Relaxed structures: InTe

Sheets with different numbers of (0001) layers were taken from layered InTe, stacked as in the bulk. Each sheet stands free in vacuum, and its atoms and in-plane lattice relaxed.

A sheet of InTe (P63/mmc), 1 layer, relaxed in PBE+D3(BJ) (VASP):
4
Lattice="4.3121 0 0 -2.1561 3.7344 0 0 0 18.5841" pbc="T T F"
Te 0 2.49 6.489
In 2.156 1.245 7.897
In 2.156 1.245 10.687
Te 0 2.49 12.095

A sheet of InTe (P63/mmc), 2 layers, relaxed in PBE+D3(BJ) (VASP):
8
Lattice="4.3124 0 0 -2.1562 3.7346 0 0 0 27.3747" pbc="T T F"
Te 0 2.49 6.485
In 2.156 1.245 7.893
In 2.156 1.245 10.683
Te 0 2.49 12.091
Te 2.156 1.245 15.284
In 0 2.49 16.692
In 0 2.49 19.481
Te 2.156 1.245 20.89

A sheet of InTe (P63/mmc), 3 layers, relaxed in PBE+D3(BJ) (VASP):
12
Lattice="4.3138 0 0 -2.1569 3.7359 0 0 0 36.1653" pbc="T T F"
Te 0 2.491 6.508
In 2.157 1.245 7.916
In 2.157 1.245 10.705
Te 0 2.491 12.112
Te 2.157 1.245 15.283
In 0 2.491 16.689
In 0 2.491 19.477
Te 2.157 1.245 20.882
Te 0 2.491 24.053
In 2.157 1.245 25.46
In 2.157 1.245 28.249
Te 0 2.491 29.657
